Relaxed structures: InAuO

In InAuO, every In atom was replaced by Li, Na or Tl. Each began in the structure of InAuO, and the atoms and the lattice relaxed within its symmetry.

NaAuO (Cmme), relaxed in PBEsol (VASP):
{"group": "Cmme", "cell": {"a": 6.903, "b": 7.534, "c": 4.264}, "sites": [["Au", "4f", 0.25, 0.25, 0.5], ["Na", "4c", 0, 0, 0], ["O", "4g", 0, 0.25, 0.7326]]}

NaAuO (Cmme), held on the lattice of InAuO, relaxed in PBEsol (VASP):
{"group": "Cmme", "cell": {"a": 6.2, "b": 8.484, "c": 4.495}, "sites": [["Au", "4f", 0.25, 0.25, 0.5], ["Na", "4c", 0, 0, 0], ["O", "4g", 0, 0.25, 0.7835]]}
